Relaxed structures: ZrTaC2

The Zr and Ta atoms of ZrTaC2 were arranged in different patterns on the sites that they share. All patterns used one cell of 16 atoms with 8 of these sites, and the atoms and the lattice relaxed.

ZrTaC2 (Imma), relaxed in PBEsol (GPAW):
{"group": "Imma", "cell": {"a": 6.418, "b": 9.099, "c": 6.428}, "sites": [["C", "4e", 0, 0.25, 0.0095], ["C", "4e", 0, 0.25, 0.4919], ["C", "8g", 0.25, 0.0043, 0.25], ["Ta", "4b", 0, 0, 0.5], ["Ta", "4c", 0.25, 0.25, 0.25], ["Zr", "4a", 0, 0, 0], ["Zr", "4d", 0.25, 0.25, 0.75]]}

ZrTaC2 (Fd-3m), relaxed in PBEsol (GPAW):
{"group": "Fd-3m", "origin": 2, "cell": {"a": 9.091}, "sites": [["C", "32e", 0.0043, 0.0043, 0.2457], ["Ta", "16c", 0, 0, 0], ["Zr", "16d", 0, 0, 0.5]]}
